Relaxed structures: ZrNb3C2N2

In ZrNb3C2N2, one Zr atom in 4 was replaced by Ti, Hf or Pb. All runs used one cell of 32 atoms, in which the atoms and the lattice relaxed.

ZrNb3C2N2 (P4/mmm), relaxed in r2SCAN (VASP):
{"group": "P4/mmm", "cell": {"a": 3.17, "c": 9.035}, "sites": [["C", "2g", 0, 0, 0.2467], ["N", "1c", 0.5, 0.5, 0], ["N", "1d", 0.5, 0.5, 0.5], ["Nb", "1a", 0, 0, 0], ["Nb", "2h", 0.5, 0.5, 0.2421], ["Zr", "1b", 0, 0, 0.5]]}

ZrNb3C2N2 (P4/mmm), relaxed in PBEsol (Quantum ESPRESSO):
{"group": "P4/mmm", "cell": {"a": 3.15, "c": 8.958}, "sites": [["C", "2g", 0, 0, 0.2466], ["N", "1c", 0.5, 0.5, 0], ["N", "1d", 0.5, 0.5, 0.5], ["Nb", "1a", 0, 0, 0], ["Nb", "2h", 0.5, 0.5, 0.2439], ["Zr", "1b", 0, 0, 0.5]]}

Ti substituting for Zr in ZrNb3C2N2 (P4/mmm), 1 in 4, relaxed in r2SCAN (VASP):
{"group": "I4/mmm", "cell": {"a": 6.315, "c": 17.951}, "sites": [["C", "4e", 0, 0, 0.122], ["C", "4e", 0, 0, 0.3726], ["C", "8g", 0, 0.5, 0.1265], ["N", "8f", 0.25, 0.25, 0.25], ["N", "8h", 0.2452, 0.2452, 0], ["Nb", "4d", 0, 0.5, 0.25], ["Nb", "4e", 0, 0, 0.2487], ["Nb", "16m", 0.2473, 0.2473, 0.1275], ["Ti", "2a", 0, 0, 0], ["Zr", "2b", 0, 0, 0.5], ["Zr", "4c", 0, 0.5, 0]]}

Ti substituting for Zr in ZrNb3C2N2 (P4/mmm), 1 in 4, relaxed in PBEsol (Quantum ESPRESSO):
{"group": "I4/mmm", "cell": {"a": 6.274, "c": 17.81}, "sites": [["C", "4e", 0, 0, 0.1222], ["C", "4e", 0, 0, 0.3727], ["C", "8g", 0, 0.5, 0.1265], ["N", "8f", 0.25, 0.25, 0.25], ["N", "8h", 0.2444, 0.2444, 0], ["Nb", "4d", 0, 0.5, 0.25], ["Nb", "4e", 0, 0, 0.249], ["Nb", "16m", 0.248, 0.248, 0.1268], ["Ti", "2a", 0, 0, 0], ["Zr", "2b", 0, 0, 0.5], ["Zr", "4c", 0, 0.5, 0]]}

Hf substituting for Zr in ZrNb3C2N2 (P4/mmm), 1 in 4, relaxed in r2SCAN (VASP):
{"group": "I4/mmm", "cell": {"a": 6.334, "c": 18.053}, "sites": [["C", "4e", 0, 0, 0.1254], ["C", "4e", 0, 0, 0.3735], ["C", "8g", 0, 0.5, 0.1267], ["Hf", "2a", 0, 0, 0], ["N", "8f", 0.25, 0.25, 0.25], ["N", "8h", 0.2471, 0.2471, 0], ["Nb", "4d", 0, 0.5, 0.25], ["Nb", "4e", 0, 0, 0.2501], ["Nb", "16m", 0.2499, 0.2499, 0.3711], ["Zr", "2b", 0, 0, 0.5], ["Zr", "4c", 0, 0.5, 0]]}

Hf substituting for Zr in ZrNb3C2N2 (P4/mmm), 1 in 4, relaxed in PBEsol (Quantum ESPRESSO):
{"group": "I4/mmm", "cell": {"a": 6.294, "c": 17.906}, "sites": [["C", "4e", 0, 0, 0.1257], ["C", "4e", 0, 0, 0.3735], ["C", "8g", 0, 0.5, 0.1267], ["Hf", "2a", 0, 0, 0], ["N", "8f", 0.25, 0.25, 0.25], ["N", "8h", 0.2476, 0.2476, 0], ["Nb", "4d", 0, 0.5, 0.25], ["Nb", "4e", 0, 0, 0.2501], ["Nb", "16m", 0.2497, 0.2497, 0.3719], ["Zr", "2b", 0, 0, 0.5], ["Zr", "4c", 0, 0.5, 0]]}

Pb substituting for Zr in ZrNb3C2N2 (P4/mmm), 1 in 4, relaxed in r2SCAN (VASP):
{"group": "I4/mmm", "cell": {"a": 6.391, "c": 18.204}, "sites": [["C", "4e", 0, 0, 0.1308], ["C", "4e", 0, 0, 0.3766], ["C", "8g", 0, 0.5, 0.1263], ["N", "8f", 0.25, 0.25, 0.25], ["N", "8h", 0.2399, 0.2399, 0.5], ["Nb", "4d", 0, 0.5, 0.25], ["Nb", "4e", 0, 0, 0.2562], ["Nb", "16m", 0.2423, 0.2423, 0.3685], ["Pb", "2a", 0, 0, 0], ["Zr", "2b", 0, 0, 0.5], ["Zr", "4c", 0, 0.5, 0]]}

Pb substituting for Zr in ZrNb3C2N2 (P4/mmm), 1 in 4, relaxed in PBEsol (Quantum ESPRESSO):
{"group": "I4/mmm", "cell": {"a": 6.351, "c": 18.031}, "sites": [["C", "4e", 0, 0, 0.1307], ["C", "4e", 0, 0, 0.376], ["C", "8g", 0, 0.5, 0.1266], ["N", "8f", 0.25, 0.25, 0.25], ["N", "8h", 0.2402, 0.2402, 0.5], ["Nb", "4d", 0, 0.5, 0.25], ["Nb", "4e", 0, 0, 0.2551], ["Nb", "16m", 0.2433, 0.2433, 0.3695], ["Pb", "2a", 0, 0, 0], ["Zr", "2b", 0, 0, 0.5], ["Zr", "4c", 0, 0.5, 0]]}
